Relaxed structures: PdSe2

A uniaxial stress strained PdSe2 along [001]. Positive strain is tensile. The atoms and the rest of the lattice relaxed, so that the only stress is the imposed one.

PdSe2 (Pa-3), -2.4% uniaxial strain along [001], relaxed in rev-vdW-DF2 (VASP):
{"group": "Pbca", "cell": {"a": 6.077, "b": 6.264, "c": 6.317}, "sites": [["Pd", "4a", 0, 0, 0], ["Se", "8c", 0.1135, 0.1151, 0.6141]]}

PdSe2 (Pa-3), -1.2% uniaxial strain along [001], relaxed in rev-vdW-DF2 (VASP):
{"group": "Pbca", "cell": {"a": 6.152, "b": 6.254, "c": 6.261}, "sites": [["Pd", "4a", 0, 0, 0], ["Se", "8c", 0.1141, 0.1146, 0.6142]]}

PdSe2 (Pa-3), +1.2% uniaxial strain along [001], relaxed in rev-vdW-DF2 (VASP):
{"group": "Pbca", "cell": {"a": 6.195, "b": 6.196, "c": 6.301}, "sites": [["Pd", "4a", 0, 0, 0], ["Se", "8c", 0.114, 0.6144, 0.1141]]}

PdSe2 (Pa-3), +2.4% uniaxial strain along [001], relaxed in rev-vdW-DF2 (VASP):
{"group": "Pbca", "cell": {"a": 6.16, "b": 6.169, "c": 6.376}, "sites": [["Pd", "4a", 0, 0, 0], ["Se", "8c", 0.1137, 0.6145, 0.1135]]}

PdSe2 (Pa-3), +2.4% uniaxial strain along [001], other dimensions held, relaxed in rev-vdW-DF2 (VASP):
{"group": "Pbca", "cell": {"a": 6.227, "b": 6.376, "c": 6.227}, "sites": [["Pd", "4a", 0, 0, 0], ["Se", "8c", 0.1139, 0.1128, 0.3867]]}
